Relaxed structures: MgTiO3

In MgTiO3, one Mg atom in 8 was replaced by Li or Sb. All runs used one cell of 40 atoms, in which the atoms and the lattice relaxed.

Li substituting for Mg in MgTiO3 (R-3), 1 in 8, spin-polarized, relaxed in PBE:
{"group": "R3", "cell": {"a": 10.188, "c": 14.073}, "sites": [["Li", "3a", 0, 0, 0.6383], ["Mg", "3a", 0, 0, 0.3542], ["Mg", "9b", 0.0013, 0.5002, 0.6454], ["Mg", "9b", 0.0058, 0.5036, 0.3544], ["O", "9b", 0.0076, 0.6858, 0.5812], ["O", "9b", 0.0085, 0.1912, 0.5791], ["O", "9b", 0.0098, 0.1575, 0.2462], ["O", "9b", 0.0181, 0.8432, 0.0867], ["O", "9b", 0.0187, 0.3436, 0.0857], ["O", "9b", 0.1569, 0.6757, 0.0876], ["O", "9b", 0.161, 0.1496, 0.757], ["O", "9b", 0.1742, 0.0189, 0.9132], ["Ti", "3a", 0, 0, 0.1426], ["Ti", "3a", 0, 0, 0.8512], ["Ti", "9b", 0.0003, 0.5004, 0.8568], ["Ti", "9b", 0.0017, 0.4992, 0.1447]]}

Sb substituting for Mg in MgTiO3 (R-3), 1 in 8, spin-polarized, relaxed in PBE:
{"group": "R3", "cell": {"a": 10.295, "c": 14.158}, "sites": [["Mg", "3a", 0, 0, 0.3544], ["Mg", "9b", 0.1675, 0.3354, 0.9774], ["Mg", "9b", 0.1711, 0.3426, 0.6885], ["O", "9b", 0.007, 0.6871, 0.5804], ["O", "9b", 0.0077, 0.1544, 0.2457], ["O", "9b", 0.0098, 0.2055, 0.5798], ["O", "9b", 0.0192, 0.3434, 0.0844], ["O", "9b", 0.0211, 0.8451, 0.0866], ["O", "9b", 0.1575, 0.673, 0.0888], ["O", "9b", 0.1577, 0.1512, 0.7551], ["O", "9b", 0.1717, 0.0167, 0.9145], ["Sb", "3a", 0, 0, 0.6444], ["Ti", "3a", 0, 0, 0.1463], ["Ti", "3a", 0, 0, 0.8615], ["Ti", "9b", 0.0039, 0.4981, 0.1442], ["Ti", "9b", 0.0087, 0.507, 0.8526]]}
